Relaxed structures: Si2CGe

In Si2CGe, one Ge atom in 8 was replaced by P, As or Bi. All runs used one cell of 32 atoms, in which the atoms and the lattice relaxed.

P substituting for Ge in Si2CGe (P-4m2), 1 in 8, relaxed in PBEsol (GPAW):
32
Lattice="0 6.9419 0 -6.9132 0 0 3.4566 3.471 9.9478" pbc="T T T"
Si -6.892 6.942 0.024
Si -3.477 6.942 0.024
Ge -3.429 1.755 1.484
Ge -0.028 1.755 1.484
Ge -3.429 5.186 1.484
Ge -0.028 5.186 1.484
Si -5.185 1.767 2.996
Si -5.185 5.174 2.996
Si -1.728 1.737 3.056
Si -1.728 5.205 3.056
C -5.185 3.471 4.011
C -5.185 6.942 3.967
C -1.728 6.942 4.024
C -1.728 3.471 4.053
Si -3.474 3.471 4.995
Si 0.017 3.471 4.995
Si -3.47 6.942 4.965
Si 0.013 6.942 4.965
C -3.474 5.224 5.954
C 0.018 5.224 5.954
C -3.474 8.659 5.954
C 0.018 8.659 5.954
Si -1.728 5.207 6.921
Si 1.728 5.205 6.946
Si -1.728 8.677 6.921
Si 1.728 8.679 6.946
Ge -1.728 3.471 8.44
Ge -1.728 6.942 8.433
P 1.728 6.942 8.401
Ge 1.728 3.471 8.492
Si 0.049 6.942 9.893
Si 3.408 6.942 9.893

As substituting for Ge in Si2CGe (P-4m2), 1 in 8, relaxed in PBEsol (GPAW):
32
Lattice="0 6.9691 0 -6.9588 0 0 3.4794 3.4845 9.947" pbc="T T T"
Si -6.933 3.485 0.013
Si -3.505 3.485 0.013
Si -6.944 6.969 0.006
Si -3.494 6.969 0.006
Ge -3.464 1.736 1.502
Ge -0.016 1.736 1.502
Ge -3.464 5.233 1.502
Ge -0.016 5.233 1.502
Si -1.74 1.742 3.045
Si -5.219 1.754 3.011
Si -5.219 5.215 3.011
Si -1.74 5.227 3.045
C -5.219 3.485 4.007
C -1.74 3.485 4.037
C -5.219 6.969 4.001
C -1.74 6.969 4.024
Si -3.491 3.485 4.975
Si 0.011 3.485 4.975
Si -3.484 6.969 4.967
Si 0.005 6.969 4.967
C -3.489 5.236 5.936
C 0.01 5.236 5.936
C -3.489 8.702 5.936
C 0.01 8.702 5.936
Si -1.74 5.22 6.912
Si 1.74 5.186 6.903
Si -1.74 8.718 6.912
Si 1.74 8.752 6.903
Ge -1.74 3.485 8.44
Ge -1.74 6.969 8.42
As 1.74 6.969 8.437
Ge 1.74 3.485 8.477

Bi substituting for Ge in Si2CGe (P-4m2), 1 in 8, relaxed in PBEsol (GPAW):
32
Lattice="0 6.9519 0 -6.7982 0 0 3.3991 3.4759 10.3684" pbc="T T T"
Si -6.263 3.476 0.353
Si -3.934 3.476 0.353
Ge -3.385 1.638 1.588
Ge -0.014 1.638 1.588
Ge -3.385 5.314 1.588
Ge -0.014 5.314 1.588
Si -5.099 1.666 3.196
Si -1.7 1.73 3.186
Si -1.7 5.221 3.186
Si -5.099 5.286 3.196
C -5.099 3.476 4.108
C -1.7 3.476 4.141
C -5.099 6.952 4.236
C -1.7 6.952 4.173
Si -3.415 3.476 5.128
Si 0.016 3.476 5.128
Si -3.386 6.952 5.188
Si -0.013 6.952 5.188
C -3.396 5.193 6.128
C -0.003 5.193 6.128
C -3.396 8.711 6.128
C -0.003 8.711 6.128
Si -1.7 5.154 7.133
Si 1.7 5.23 7.118
Si -1.7 8.75 7.133
Si 1.7 8.674 7.118
Ge -1.7 6.952 8.567
Ge 1.7 3.476 8.657
Ge -1.7 3.476 8.785
Bi 1.7 6.952 9.145
Si 0.051 3.476 10.307
Si 3.348 3.476 10.307
